Relaxed structures: Sr2CaMg3

Films of Sr2CaMg3 with (110) faces were cut to different thicknesses. Each has the bulk's composition, and bare surfaces. Indices refer to the conventional cell of the ordered crystal (P4/mmm). The in-plane lattice was held at the bulk's, and all atoms relaxed.

Sr2CaMg3 (P4/mmm), relaxed in PBEsol:
{"group": "P4/mmm", "cell": {"a": 4.061, "c": 12.206}, "sites": [["Ca", "1a", 0, 0, 0], ["Mg", "1d", 0.5, 0.5, 0.5], ["Mg", "2h", 0.5, 0.5, 0.1509], ["Sr", "2g", 0, 0, 0.3278]]}

Sr2CaMg3 (P4/mmm), relaxed in r2SCAN+rVV10:
{"group": "P4/mmm", "cell": {"a": 4.101, "c": 12.377}, "sites": [["Ca", "1a", 0, 0, 0], ["Mg", "1d", 0.5, 0.5, 0.5], ["Mg", "2h", 0.5, 0.5, 0.1499], ["Sr", "2g", 0, 0, 0.3279]]}

The (110) surface of Sr2CaMg3 (P4/mmm), 5.7 Å film, relaxed in r2SCAN:
12
Lattice="12.4215 0 0 0 5.821 0 0 0 15.872" pbc="T T F"
Ca 0 2.91 5.897
Sr 3.984 2.91 6.277
Sr 8.438 2.91 6.277
Mg 1.63 0 6.974
Mg 6.211 0 6.987
Mg 10.792 0 6.974
Mg 1.63 2.91 8.898
Mg 6.211 2.91 8.885
Mg 10.792 2.91 8.898
Sr 3.984 0 9.595
Sr 8.438 0 9.595
Ca 0 0 9.975

The (110) surface of Sr2CaMg3 (P4/mmm), 5.7 Å film, relaxed in PBEsol:
12
Lattice="12.2059 0 0 0 5.7432 0 0 0 15.872" pbc="T T F"
Ca 0 2.872 5.948
Sr 3.921 2.872 6.306
Sr 8.285 2.872 6.306
Mg 1.633 0 6.97
Mg 6.103 0 6.977
Mg 10.573 0 6.97
Mg 1.633 2.872 8.902
Mg 6.103 2.872 8.895
Mg 10.573 2.872 8.902
Sr 3.921 0 9.566
Sr 8.285 0 9.566
Ca 0 0 9.924

The (110) surface of Sr2CaMg3 (P4/mmm), 5.7 Å film, relaxed in r2SCAN+rVV10:
12
Lattice="12.3795 0 0 0 5.7994 0 0 0 15.872" pbc="T T F"
Ca 0 2.9 5.864
Sr 3.971 2.9 6.263
Sr 8.408 2.9 6.263
Mg 1.62 0 6.989
Mg 6.19 0 6.996
Mg 10.759 0 6.989
Mg 1.62 2.9 8.883
Mg 6.19 2.9 8.876
Mg 10.759 2.9 8.883
Sr 3.971 0 9.609
Sr 8.408 0 9.609
Ca 0 0 10.008

The (110) surface of Sr2CaMg3 (P4/mmm), 8.6 Å film, relaxed in r2SCAN:
18
Lattice="12.4215 0 0 0 5.821 0 0 0 18.744" pbc="T T F"
Sr 4.049 2.91 6.399
Sr 8.372 2.91 6.399
Mg 1.804 0 6.577
Mg 10.617 0 6.577
Ca 0 2.91 6.569
Mg 6.211 0 6.696
Ca 0 0 9.372
Sr 4.01 0 9.372
Sr 8.412 0 9.372
Mg 1.897 2.91 9.372
Mg 6.211 2.91 9.372
Mg 10.524 2.91 9.372
Mg 6.211 0 12.048
Mg 1.804 0 12.167
Mg 10.617 0 12.167
Ca 0 2.91 12.175
Sr 4.049 2.91 12.345
Sr 8.372 2.91 12.345

The (110) surface of Sr2CaMg3 (P4/mmm), 8.6 Å film, relaxed in PBEsol:
18
Lattice="12.2059 0 0 0 5.7432 0 0 0 18.744" pbc="T T F"
Sr 3.984 2.872 6.428
Sr 8.222 2.872 6.428
Mg 1.799 0 6.614
Mg 10.407 0 6.614
Ca 0 2.872 6.601
Mg 6.103 0 6.718
Ca 0 0 9.372
Sr 3.953 0 9.372
Sr 8.253 0 9.372
Mg 1.891 2.872 9.372
Mg 6.103 2.872 9.372
Mg 10.315 2.872 9.372
Mg 6.103 0 12.026
Mg 1.799 0 12.13
Mg 10.407 0 12.13
Ca 0 2.872 12.143
Sr 3.984 2.872 12.316
Sr 8.222 2.872 12.316

The (110) surface of Sr2CaMg3 (P4/mmm), 8.6 Å film, relaxed in r2SCAN+rVV10:
18
Lattice="12.3795 0 0 0 5.7994 0 0 0 18.744" pbc="T T F"
Sr 4.038 2.9 6.397
Sr 8.341 2.9 6.397
Mg 1.804 0 6.586
Mg 10.575 0 6.586
Ca 0 2.9 6.573
Mg 6.19 0 6.696
Ca 0 0 9.372
Sr 4.002 0 9.372
Sr 8.377 0 9.372
Mg 1.896 2.9 9.372
Mg 6.19 2.9 9.372
Mg 10.484 2.9 9.372
Mg 6.19 0 12.048
Mg 1.804 0 12.158
Mg 10.575 0 12.158
Ca 0 2.9 12.171
Sr 4.038 2.9 12.347
Sr 8.341 2.9 12.347

The (110) surface of Sr2CaMg3 (P4/mmm), 11.5 Å film, relaxed in r2SCAN:
24
Lattice="12.4215 0 0 0 5.821 0 0 0 21.616" pbc="T T F"
Ca 0 2.91 6.302
Sr 4.036 2.91 6.26
Sr 8.386 2.91 6.26
Mg 1.747 0 6.739
Mg 10.675 0 6.739
Mg 6.211 0 6.758
Mg 6.211 2.91 9.038
Mg 1.846 2.91 9.074
Mg 10.575 2.91 9.074
Sr 4.036 0 9.446
Sr 8.386 0 9.446
Ca 0 0 9.572
Ca 0 2.91 12.044
Sr 4.036 2.91 12.17
Sr 8.386 2.91 12.17
Mg 1.846 0 12.542
Mg 10.575 0 12.542
Mg 6.211 0 12.578
Mg 1.747 2.91 14.877
Mg 6.211 2.91 14.858
Mg 10.675 2.91 14.877
Ca 0 0 15.314
Sr 4.036 0 15.356
Sr 8.386 0 15.356

The (110) surface of Sr2CaMg3 (P4/mmm), 11.5 Å film, relaxed in PBEsol:
24
Lattice="12.2059 0 0 0 5.7432 0 0 0 21.616" pbc="T T F"
Sr 3.972 2.872 6.328
Sr 8.234 2.872 6.328
Ca 0 2.872 6.397
Mg 1.753 0 6.781
Mg 6.103 0 6.786
Mg 10.453 0 6.781
Mg 1.844 2.872 9.138
Mg 6.103 2.872 9.099
Mg 10.362 2.872 9.138
Sr 3.98 0 9.452
Sr 8.226 0 9.452
Ca 0 0 9.565
Ca 0 2.872 12.051
Sr 3.98 2.872 12.164
Sr 8.226 2.872 12.164
Mg 1.844 0 12.478
Mg 6.103 0 12.517
Mg 10.362 0 12.478
Mg 1.753 2.872 14.835
Mg 6.103 2.872 14.83
Mg 10.453 2.872 14.835
Ca 0 0 15.219
Sr 3.972 0 15.288
Sr 8.234 0 15.288

The (110) surface of Sr2CaMg3 (P4/mmm), 11.5 Å film, relaxed in r2SCAN+rVV10:
24
Lattice="12.3795 0 0 0 5.7994 0 0 0 21.616" pbc="T T F"
Ca 0 2.9 6.298
Sr 4.025 2.9 6.261
Sr 8.354 2.9 6.261
Mg 1.745 0 6.754
Mg 6.19 0 6.77
Mg 10.634 0 6.754
Mg 6.19 2.9 9.046
Mg 1.841 2.9 9.071
Mg 10.539 2.9 9.071
Sr 4.023 0 9.455
Sr 8.356 0 9.455
Ca 0 0 9.58
Ca 0 2.9 12.036
Sr 4.023 2.9 12.161
Sr 8.356 2.9 12.161
Mg 1.841 0 12.545
Mg 10.539 0 12.545
Mg 6.19 0 12.57
Mg 6.19 2.9 14.846
Mg 1.745 2.9 14.862
Mg 10.634 2.9 14.862
Ca 0 0 15.318
Sr 4.025 0 15.355
Sr 8.354 0 15.355
